Relaxed structures: SrPd2

One point defect at a time was put into SrPd2: Sr vacancy; Pd vacancy; N interstitial. The perfect cell has 24 atoms. Its lattice was held, and the atoms relaxed.

SrPd2 (Fd-3m), relaxed in PBE (Quantum ESPRESSO):
{"group": "Fd-3m", "origin": 2, "cell": {"a": 7.933}, "sites": [["Pd", "16d", 0, 0, 0.5], ["Sr", "8a", 0.125, 0.125, 0.125]]}

A neutral Sr vacancy in SrPd2 (Fd-3m), 24-atom cell, relaxed in PBE (Quantum ESPRESSO):
{"group": "P-43m", "cell": {"a": 7.933}, "sites": [["Pd", "4e", 0.3773, 0.3773, 0.3773], ["Pd", "12i", 0.1303, 0.1303, 0.3819], ["Sr", "3c", 0, 0.5, 0.5], ["Sr", "4e", 0.2146, 0.2146, 0.7854]]}

A neutral Pd vacancy in SrPd2 (Fd-3m), 24-atom cell, relaxed in PBE (Quantum ESPRESSO):
{"group": "R-3m", "cell": {"a": 11.22, "c": 13.741}, "sites": [["Pd", "9e", 0, 0.5, 0], ["Pd", "18g", 0, 0.2514, 0.5], ["Pd", "18h", 0.0824, 0.1647, 0.1683], ["Sr", "6c", 0, 0, 0.376], ["Sr", "18h", 0.0011, 0.5006, 0.6247]]}

A neutral N interstitial in SrPd2 (Fd-3m), 24-atom cell, relaxed in PBE (Quantum ESPRESSO):
{"group": "R3m", "cell": {"a": 11.22, "c": 13.741}, "sites": [["N", "3a", 0, 0, 0.6496], ["Pd", "3a", 0, 0, 0.8764], ["Pd", "9b", 0.007, 0.5035, 0.8741], ["Pd", "9b", 0.0832, 0.1664, 0.0393], ["Pd", "9b", 0.1824, 0.0912, 0.7104], ["Pd", "18c", 0.0849, 0.4156, 0.0419], ["Sr", "3a", 0, 0, 0.24], ["Sr", "3a", 0, 0, 0.4762], ["Sr", "9b", 0.0007, 0.5003, 0.5021], ["Sr", "9b", 0.0075, 0.5037, 0.2513]]}
